Relaxed structures: PdNiGe2

Films of PdNiGe2 with (010) faces were cut to different thicknesses. Each has the bulk's composition, and bare surfaces. Indices refer to the conventional cell of the ordered crystal (P21/m). The in-plane lattice was held at the bulk's, and all atoms relaxed.

PdNiGe2 (P21/m), relaxed in r2SCAN:
{"group": "P2_1/m", "cell": {"a": 5.542, "b": 3.517, "c": 6.052, "beta": 90.22}, "sites": [["Ge", "2e", 0.211, 0.75, 0.5799], ["Ge", "2e", 0.3294, 0.25, 0.0852], ["Ni", "2e", 0.4939, 0.25, 0.6932], ["Pd", "2e", 0.0015, 0.75, 0.1957]]}

The (010) surface of PdNiGe2 (P21/m), 3.5 Å film, relaxed in r2SCAN:
8
Lattice="6.0511 0.0029 0 -0.0242 5.5426 0 0 0 14.7536" pbc="T T F"
Ge -0.005 1.524 6.049
Ge 3.006 4.016 6.057
Pd 1.512 0.001 7.375
Pd 4.539 0.002 7.379
Ni 1.495 2.772 7.382
Ni 4.532 2.773 7.372
Ge 3.021 1.53 8.696
Ge 6.032 4.021 8.704

The (010) surface of PdNiGe2 (P21/m), 3.5 Å film, relaxed in PBEsol:
8
Lattice="5.9907 0 0 -0.0265 5.5213 0 0 0 14.7536" pbc="T T F"
Ge -0.006 1.514 6.035
Ge 2.974 4.001 6.046
Pd 1.496 0 7.373
Pd 4.495 0 7.38
Ni 1.476 2.761 7.382
Ni 4.488 2.761 7.371
Ge 2.99 1.52 8.708
Ge 5.97 4.008 8.719

The (010) surface of PdNiGe2 (P21/m), 5.3 Å film, relaxed in r2SCAN:
12
Lattice="6.0511 0.0029 0 -0.0242 5.5426 0 0 0 16.5072" pbc="T T F"
Pd 4.848 5.479 6.547
Ge 0.33 1.896 6.604
Ge 2.617 4.362 6.587
Ni 4.189 2.724 6.907
Pd 1.196 0.078 8.254
Ge 3.473 1.023 8.254
Ni 1.885 2.79 8.254
Ge 5.643 3.843 8.254
Ni 4.189 2.724 9.601
Ge 0.33 1.896 9.904
Ge 2.617 4.362 9.92
Pd 4.848 5.479 9.96

The (010) surface of PdNiGe2 (P21/m), 7.0 Å film, relaxed in r2SCAN:
16
Lattice="6.0511 0.0029 0 -0.0242 5.5426 0 0 0 18.2607" pbc="T T F"
Ge 0.317 1.92 6.538
Ge 2.576 4.393 6.512
Pd 4.801 5.497 6.613
Ni 4.169 2.744 6.821
Pd 1.187 0.053 8.165
Ni 1.835 2.815 8.186
Ge 3.487 1.144 8.305
Ge 5.55 3.784 8.307
Ge 0.477 1.761 9.953
Ge 2.539 4.402 9.955
Ni 4.192 2.73 10.074
Pd 4.84 5.493 10.095
Ni 1.857 2.802 11.44
Pd 1.226 0.048 11.648
Ge 3.451 1.153 11.749
Ge 5.71 3.625 11.723
